Ag9Cu3Sn4 (Pm)

The starting structure is that of Ag3Sn (Pmmn), with 1/4 of the Ag replaced by Cu in one ordered arrangement.

How was it computed?
VASP relaxed the cell in r2SCAN, with PBE PAW potentials (Cu, Ag, Sn_d), a 500 eV cutoff, Gaussian smearing of 0.1 eV. A copy was also relaxed with PBEsol (VASP) and the machine-learned potential SevenNet-0.

Computing times, on virtual CPUs of a shared Intel Xeon server
Method | k-points | One run
r2SCAN (VASP) | 5×7×3 | not given
r2SCAN (GPAW) | 5×7×3 | 10 min on 8 CPUs
PBEsol (VASP) | 5×7×3 | not given
SevenNet-0 | n/a | under 1 s on 1 CPU
One run is the wall time to compute the 16-atom cell from scratch, at fixed geometry with those k-points, plus any analysis of its bands, orbitals and charges, which differs between methods.

The density of states is a broadened average over interpolated bands, and can be 20% or more from the value at the Fermi level itself.

What does the calculation predict?
Property | r2SCAN | PBEsol | SevenNet-0
Formation energy (eV/atom) | 0.059 | −0.011 | 0.005
Volume per atom (Å³) | 17.70 | 17.13 | 18.23
Bulk modulus (GPa) | n/a | n/a | 80
Density of states within 0.4 eV of E_F (states/eV per atom) | 0.23 | 0.24 | n/a

It has no band gap in r2SCAN.

What is known of its stability?
At 0 K, SevenNet-0 finds no imaginary vibration in a supercell of 64 atoms. In r2SCAN it is unstable against its elements.

Where are the atoms?
The crystal is monoclinic (Pm). Its primitive cell in POSCAR format:
Ag9Cu3Sn4
1.0
-0.0494 6.0296 0
0 0 4.6524
10.0937 0.0191 0
Cu Ag Sn
3 9 4
Direct
0.25 0 0.4223
0.2496 0.5 0.0822
0.249 0.5 0.5763
0.0057 0.5 0.3445
0.4971 0 0.1648
0.745 0 0.4122
0.7562 0.5 0.087
0.0062 0.5 0.8354
0.4897 0 0.6547
0.2516 0 0.9232
0.7514 0 0.9133
0.7473 0.5 0.5863
0.0166 0 0.1675
0.4775 0.5 0.3412
0.0152 0 0.6521
0.492 0.5 0.8369